InCoS2 (P63/mmc)

This crystal was built from AuCoS2 (P63/mmc) by replacing Au by In.

Method
Structure relaxed by r2SCAN in the program VASP. Also run on that structure: MS2 (GPAW). Relaxed separately: PBEsol (VASP) and the machine-learned potential MACE-MPA-0.

Computing times, on virtual CPUs of a shared Intel Xeon server
Method | k-points | One run
r2SCAN (VASP) | 13×13×3 | not given
r2SCAN (GPAW) | 13×13×3 | 2 min on 6 CPUs
PBEsol (VASP) | 13×13×3 | not given
MS2 (GPAW) | 13×13×3 | 3.1 min on 4 CPUs
HSE06 (VASP) | 7×7×2 | not given
MACE-MPA-0 | n/a | under 1 s on 1 CPU
PBEsol+DMFT (w2dynamics) | 12×12×2 | not given
One run is the wall time to compute the 8-atom cell from scratch, at fixed geometry with those k-points, plus any analysis of its bands, orbitals and charges, which differs between methods. DMFT's k-points and times are for primitive cells, which can have fewer atoms, and one run covers its bands and all the iterations of its loop.

The properties listed below are for a state with no moment on Co. The formation energy's elemental references include the S8 molecule. The density of states is a broadened average over interpolated bands, and can be 20% or more from the value at the Fermi level itself.

Structure
The crystal is hexagonal (P63/mmc). Its primitive cell in extended XYZ format, in Å:
8
Lattice="3.3391 0 0 -1.6696 2.8917 0 0 0 15.2995" pbc="T T T"
S 0 1.928 1.141
S 1.67 0.964 14.159
S 1.67 0.964 8.79
S 0 1.928 6.509
Co 0 0 0
Co 0 0 7.65
In 0 1.928 3.825
In 1.67 0.964 11.475

Stability
At 0 K, MACE-MPA-0 finds it unstable, with imaginary vibration in a supercell of 32 atoms (down to 37i cm⁻¹).

Properties
Property | Method and value
Formation energy (eV/atom) | r2SCAN gives −0.448, PBEsol gives −0.420, MACE-MPA-0 gives −0.293
Volume per atom (Å³) | r2SCAN gives 18.47, PBEsol gives 18.14, MACE-MPA-0 gives 19.33
Bulk modulus (GPa) | MACE-MPA-0 gives 45
Density of states at E_F (states/eV per atom) | r2SCAN gives 0.41, PBEsol gives 0.51, MS2 gives 0.28

It has no band gap in r2SCAN, and the states at the Fermi level are mainly Co d and S p. Dynamical mean-field theory (PBEsol+DMFT in w2dynamics; U = 7.3 eV and J = 0.88 eV on Co d; a static U of 3 eV on S p) describes the paramagnet at 600 K. Such results depend on U and J, and some true Mott insulators stay metals. The paramagnet is a Fermi liquid. It has a mass enhancement of 1.1 and no large unscreened d moment.